Crystal record: NdSCl (P4/nmm)

NdSCl was derived from NdSF (P4/nmm) by replacing F by Cl.

Method
The geometry is from PBEsol (VASP, 520 eV cutoff) under symmetry constraints. Single-point runs followed with the hybrid HSE06 (VASP) and the hybrid HSE06+SOC (VASP).

Computing times, on virtual CPUs of a shared Intel Xeon server
Method | k-points | One run
PBEsol (VASP) | 6×6×3 | 2.4 min on 2 CPUs
r2SCAN (VASP) | 6×6×3 | 4 min on 8 CPUs
revM06 (VASP) | 3×3×2 | 9.5 min on 2 CPUs
HSE06 (VASP) | 3×3×2 | 8.3 min on 2 CPUs
HSE06+SOC (VASP) | 3×3×2 | 16 min on 16 CPUs
One run is the wall time to compute the 6-atom cell from scratch, at fixed geometry with those k-points, plus any analysis of its bands, orbitals and charges, which differs between methods.

The formation energy's elemental references include the S8 molecule. PBEsol: Without U the 4f levels lie too near the Fermi level. HSE06: An open 4f shell can settle in one of several states. HSE06+SOC: An open 4f shell can settle in one of several states; the spins' axis needn't be the easy one; the orbital moments and any gap depend on which of an open shell's states the run finds, which needn't be the lowest. Bulk NdSCl was computed with parallel spins. At its relaxed geometry under PBEsol, the lower of two antiparallel starts ends within 15 meV per magnetic atom, so the true order is left open.

Structure
{"space_group": "P4/nmm (No. 129, origin choice 1)", "abc_angstrom": [4.175, 4.175, 7.394], "angles": [90, 90, 90], "sites": [["Cl", "2a", 0, 0, 0], ["S", "2c", 0, 0.5, 0.3588], ["Nd", "2c", 0.5, 0, 0.2686]]}

Properties
Method | Band gap (eV) | Formation energy (eV/atom) | Spin moment per atom (μB) | Volume per atom (Å³)
PBEsol | 0.27 | −2.133 | 1.00 | 21.48
HSE06 | 1.82 | n/a | 1.00 | n/a
HSE06+SOC | 1.80 | n/a | 0.98 | n/a

The PBEsol gap is so narrow that the bands may be crossed or inverted. revM06 typically makes a semiconductor's gap 1.3 eV too wide. The hybrid revM06 in the program VASP disagrees on the band gap, giving 3.27 eV.

Stability
At 0 K, r2SCAN in the program VASP finds it unstable against strain.